Relaxed structures: LaNiO3

Biaxial strain was applied to LaNiO3 in the (001) plane. Positive strain is tensile. The atoms and the rest of the lattice relaxed, so that the only stress is the imposed one.

LaNiO3 (Imma), relaxed in SOGGA (VASP):
{"group": "Imma", "cell": {"a": 5.325, "b": 7.488, "c": 5.436}, "sites": [["La", "4e", 0, 0.25, 0.4987], ["Ni", "4a", 0, 0, 0], ["O", "4e", 0, 0.25, 0.9423], ["O", "8g", 0.25, 0.0297, 0.25]]}

LaNiO3 (Imma), -1.5% biaxial strain in the (001) plane, relaxed in r2SCAN (VASP):
{"group": "Imma", "cell": {"a": 5.298, "b": 7.464, "c": 5.537}, "sites": [["La", "4e", 0, 0.25, 0.5012], ["Ni", "4a", 0, 0, 0], ["O", "4e", 0, 0.25, 0.9416], ["O", "8g", 0.25, 0.0283, 0.25]]}

LaNiO3 (Imma), -1.5% biaxial strain in the (001) plane, relaxed in PBEsol (VASP):
{"group": "Imma", "cell": {"a": 5.26, "b": 7.396, "c": 5.539}, "sites": [["La", "4e", 0, 0.25, 0.5013], ["Ni", "4a", 0, 0, 0], ["O", "4e", 0, 0.25, 0.9364], ["O", "8g", 0.25, 0.0307, 0.25]]}

LaNiO3 (Imma), -1.5% biaxial strain in the (001) plane, relaxed in SOGGA (VASP):
{"group": "Imma", "cell": {"a": 5.245, "b": 7.375, "c": 5.523}, "sites": [["La", "4e", 0, 0.25, 0.5015], ["Ni", "4a", 0, 0, 0], ["O", "4e", 0, 0.25, 0.9377], ["O", "8g", 0.25, 0.0298, 0.25]]}

LaNiO3 (Imma), -3% biaxial strain in the (001) plane, relaxed in r2SCAN (VASP):
{"group": "Imma", "cell": {"a": 5.217, "b": 7.35, "c": 5.619}, "sites": [["La", "4e", 0, 0.25, 0.5037], ["Ni", "4a", 0, 0, 0], ["O", "4e", 0, 0.25, 0.9373], ["O", "8g", 0.25, 0.0291, 0.25]]}

LaNiO3 (Imma), -3% biaxial strain in the (001) plane, relaxed in PBEsol (VASP):
{"group": "Imma", "cell": {"a": 5.18, "b": 7.284, "c": 5.625}, "sites": [["La", "4e", 0, 0.25, 0.504], ["Ni", "4a", 0, 0, 0], ["O", "4e", 0, 0.25, 0.9325], ["O", "8g", 0.25, 0.0311, 0.25]]}

LaNiO3 (Imma), -3% biaxial strain in the (001) plane, relaxed in SOGGA (VASP):
{"group": "Imma", "cell": {"a": 5.165, "b": 7.263, "c": 5.611}, "sites": [["La", "4e", 0, 0.25, 0.5042], ["Ni", "4a", 0, 0, 0], ["O", "4e", 0, 0.25, 0.9332], ["O", "8g", 0.25, 0.0303, 0.25]]}

LaNiO3 (Imma), -4.5% biaxial strain in the (001) plane, relaxed in r2SCAN (VASP):
{"group": "Imma", "cell": {"a": 5.137, "b": 7.237, "c": 5.702}, "sites": [["La", "4e", 0, 0.25, 0.506], ["Ni", "4a", 0, 0, 0], ["O", "4e", 0, 0.25, 0.9331], ["O", "8g", 0.25, 0.0301, 0.25]]}

LaNiO3 (Imma), -4.5% biaxial strain in the (001) plane, relaxed in PBEsol (VASP):
{"group": "Imma", "cell": {"a": 5.099, "b": 7.171, "c": 5.712}, "sites": [["La", "4e", 0, 0.25, 0.5065], ["Ni", "4a", 0, 0, 0], ["O", "4e", 0, 0.25, 0.9286], ["O", "8g", 0.25, 0.0318, 0.25]]}

LaNiO3 (Imma), -4.5% biaxial strain in the (001) plane, relaxed in SOGGA (VASP):
{"group": "Imma", "cell": {"a": 5.085, "b": 7.151, "c": 5.698}, "sites": [["La", "4e", 0, 0.25, 0.5067], ["Ni", "4a", 0, 0, 0], ["O", "4e", 0, 0.25, 0.9291], ["O", "8g", 0.25, 0.0312, 0.25]]}

LaNiO3 (Imma), -4.5% biaxial strain in the (001) plane, other dimensions held, relaxed in r2SCAN (VASP):
{"group": "Imma", "cell": {"a": 5.137, "b": 7.237, "c": 5.458}, "sites": [["La", "4e", 0, 0.25, 0.5034], ["Ni", "4a", 0, 0, 0], ["O", "4e", 0, 0.25, 0.9449], ["O", "8g", 0.25, 0.025, 0.25]]}

LaNiO3 (Imma), -4.5% biaxial strain in the (001) plane, other dimensions held, relaxed in PBEsol (VASP):
{"group": "Imma", "cell": {"a": 5.099, "b": 7.171, "c": 5.454}, "sites": [["La", "4e", 0, 0.25, 0.5037], ["Ni", "4a", 0, 0, 0], ["O", "4e", 0, 0.25, 0.94], ["O", "8g", 0.25, 0.0267, 0.25]]}

LaNiO3 (Imma), -4.5% biaxial strain in the (001) plane, other dimensions held, relaxed in SOGGA (VASP):
{"group": "Imma", "cell": {"a": 5.085, "b": 7.151, "c": 5.435}, "sites": [["La", "4e", 0, 0.25, 0.5038], ["Ni", "4a", 0, 0, 0], ["O", "4e", 0, 0.25, 0.9411], ["O", "8g", 0.25, 0.0259, 0.25]]}
